Crystal record: K2N2F (C2/m)

The starting structure is a calculated one from the Alexandria database (agm005930469).

Method
r2SCAN: meta-GGA DFT (VASP), gave the structure
PBEsol: plane-wave DFT (VASP), relaxed for itself
PET-MAD-S 1.6: machine-learned potential, relaxed for itself

Computing times, on virtual CPUs of a shared Intel Xeon server
Method | k-points | One run
r2SCAN (VASP) | 12×12×6 | 3.1 min on 6 CPUs
PBEsol (VASP) | 12×12×6 | 2.4 min on 2 CPUs
MS1 (VASP) | 12×12×6 | 2.2 min on 12 CPUs
r2SCAN+rVV10 (VASP) | 12×12×6 | 5.1 min on 16 CPUs
PET-MAD-S 1.6 | n/a | under 1 s on 1 CPU
One run is the wall time to compute the 5-atom cell from scratch, at fixed geometry with those k-points, plus any analysis of its bands, orbitals and charges, which differs between methods.

Optical values are for the mean permittivity over polarisations, from direct transitions, broadened by 0.1 eV or more, and lack excitons, local fields and phonons. They have a k-mesh of their own (20×20×10), which can leave them a few per cent off. Free electrons have Gaussian fillings of 0.2 eV here, and an assumed damping of 0.1 eV. In tests on transparent crystals, the index at 589 nm was typically 11% too high in PBEsol and 6% too high in r2SCAN. In tests on known metals, the reflectance of orange or red light was typically 5 points off, but up to 30 in coloured ones such as copper and gold. A good reflector's index mostly follows from the damping, and can be several times off. In tests on known crystals, the index and extinction at 193 nm were typically 0.1 off, and at times 0.6.

Structure
The crystal is monoclinic (C2/m). Its primitive cell in POSCAR format:
K2N2F
1.0
3.468 -1.8916 0.0035
3.468 1.8916 0.0035
-2.9068 0 6.9619
N F K
2 1 2
Direct
0.4517 0.4517 0.5491
0.5483 0.5483 0.4509
0 0 0
0.2463 0.2463 0.7858
0.7537 0.7537 0.2142

Stability
At 0 K, PET-MAD-S 1.6 finds no imaginary vibration in a supercell of 20 atoms.

Properties
Formation energy (eV/atom): r2SCAN gives −1.280, PBEsol gives −1.184, PET-MAD-S 1.6 gives −1.299
Volume per atom (Å³): r2SCAN gives 18.28, PBEsol gives 18.10, PET-MAD-S 1.6 gives 18.25
Reflectance at 589 nm (%): r2SCAN gives 0.2, PBEsol gives 0.4
Refractive index at 589 nm: r2SCAN gives 0.93, PBEsol gives 1.04
Extinction coefficient at 193 nm: r2SCAN gives 0.10, PBEsol gives 0.12
Bulk modulus (GPa): PET-MAD-S 1.6 gives 26

It has no band gap in r2SCAN, and the states at the Fermi level are mainly N p. In GPAW, PBEsol gives a volume per atom of 17.73 Å³ (while in VASP it gives 18.10 Å³). The hybrid HSE06 in the program VASP has no result, as it failed a test of convergence.